Relaxed structures: Sr2ZrHfO6

Biaxial strain was applied to Sr2ZrHfO6 in the (110) plane. Positive strain is tensile. The atoms and the rest of the lattice relaxed, so that the only stress is the imposed one.

Sr2ZrHfO6 (I4/m), -3% biaxial strain in the (110) plane, relaxed in PBEsol (Quantum ESPRESSO):
{"group": "C2/m", "cell": {"a": 7.854, "b": 8.048, "c": 5.693, "beta": 133.58}, "sites": [["Hf", "2a", 0, 0, 0], ["O", "4g", 0, 0.2495, 0], ["O", "4i", 0.1857, 0, 0.8727], ["O", "4i", 0.194, 0.5, 0.5023], ["Sr", "4h", 0, 0.2476, 0.5], ["Zr", "2b", 0, 0.5, 0]]}

Sr2ZrHfO6 (I4/m), -1.5% biaxial strain in the (110) plane, relaxed in PBEsol (Quantum ESPRESSO):
{"group": "C2/m", "cell": {"a": 7.976, "b": 8.173, "c": 5.707, "beta": 134.31}, "sites": [["Hf", "2a", 0, 0, 0], ["O", "4g", 0, 0.2494, 0], ["O", "4i", 0.1881, 0, 0.8776], ["O", "4i", 0.1929, 0.5, 0.502], ["Sr", "4h", 0, 0.2488, 0.5], ["Zr", "2b", 0, 0.5, 0]]}

Sr2ZrHfO6 (I4/m), +1.5% biaxial strain in the (110) plane, relaxed in PBEsol (Quantum ESPRESSO):
{"group": "C2/m", "cell": {"a": 8.035, "b": 8.422, "c": 5.746, "beta": 134.35}, "sites": [["Hf", "2a", 0, 0, 0], ["O", "4g", 0, 0.2491, 0], ["O", "4i", 0.1897, 0, 0.8807], ["O", "4i", 0.1939, 0.5, 0.5018], ["Sr", "4h", 0, 0.2487, 0.5], ["Zr", "2b", 0, 0.5, 0]]}

Sr2ZrHfO6 (I4/m), +3% biaxial strain in the (110) plane, relaxed in PBEsol (Quantum ESPRESSO):
{"group": "C2/m", "cell": {"a": 7.98, "b": 8.546, "c": 5.771, "beta": 133.73}, "sites": [["Hf", "2a", 0, 0, 0], ["O", "4g", 0, 0.2489, 0], ["O", "4i", 0.1894, 0, 0.8798], ["O", "4i", 0.1957, 0.5, 0.502], ["Sr", "4h", 0, 0.2475, 0.5], ["Zr", "2b", 0, 0.5, 0]]}

Sr2ZrHfO6 (I4/m), +3% biaxial strain in the (110) plane, other dimensions held, relaxed in PBEsol (Quantum ESPRESSO):
{"group": "C2/m", "cell": {"a": 8.097, "b": 8.546, "c": 5.812, "beta": 134.15}, "sites": [["Hf", "2a", 0, 0, 0], ["O", "4g", 0, 0.249, 0], ["O", "4i", 0.1931, 0, 0.8875], ["O", "4i", 0.1976, 0.5, 0.5019], ["Sr", "4h", 0, 0.2483, 0.5], ["Zr", "2b", 0, 0.5, 0]]}
